Relaxed structures: Hf2Zr2CN3

In Hf2Zr2CN3, one N atom in 12 (next to 3 Hf and 3 Zr) was replaced by B or O. All runs used one cell of 32 atoms, in which the atoms and the lattice relaxed.

B substituting for N (next to 3 Hf and 3 Zr) in Hf2Zr2CN3 (R-3m), 1 in 12, relaxed in PBE (VASP):
{"group": "R3m", "cell": {"a": 6.531, "c": 31.967}, "sites": [["B", "3a", 0, 0, 0.2482], ["C", "3a", 0, 0, 0.0013], ["C", "9b", 0.1675, 0.3351, 0.3338], ["Hf", "3a", 0, 0, 0.1256], ["Hf", "3a", 0, 0, 0.8744], ["Hf", "9b", 0.1668, 0.3336, 0.2078], ["Hf", "9b", 0.1671, 0.3341, 0.4586], ["N", "3a", 0, 0, 0.4985], ["N", "3a", 0, 0, 0.7533], ["N", "9b", 0, 0.5, 0.7534], ["N", "9b", 0.0006, 0.5003, 0.2464], ["N", "9b", 0.0038, 0.5019, 0.4993], ["Zr", "3a", 0, 0, 0.3747], ["Zr", "3a", 0, 0, 0.6256], ["Zr", "9b", 0.0007, 0.5004, 0.3749], ["Zr", "9b", 0.002, 0.501, 0.6252]]}

O substituting for N (next to 3 Hf and 3 Zr) in Hf2Zr2CN3 (R-3m), 1 in 12, relaxed in PBE (VASP):
{"group": "R3m", "cell": {"a": 6.504, "c": 31.893}, "sites": [["C", "3a", 0, 0, 0.4997], ["C", "9b", 0.1671, 0.3342, 0.8334], ["Hf", "3a", 0, 0, 0.3742], ["Hf", "3a", 0, 0, 0.6256], ["Hf", "9b", 0.0132, 0.5066, 0.6268], ["Hf", "9b", 0.1681, 0.3362, 0.7072], ["N", "3a", 0, 0, 0.0008], ["N", "3a", 0, 0, 0.7461], ["N", "9b", 0.0019, 0.501, 0.253], ["N", "9b", 0.0022, 0.5011, 0.9997], ["N", "9b", 0.1673, 0.3345, 0.0801], ["O", "3a", 0, 0, 0.2555], ["Zr", "3a", 0, 0, 0.1253], ["Zr", "3a", 0, 0, 0.8749], ["Zr", "9b", 0.0002, 0.5001, 0.1252], ["Zr", "9b", 0.1703, 0.3405, 0.2072]]}
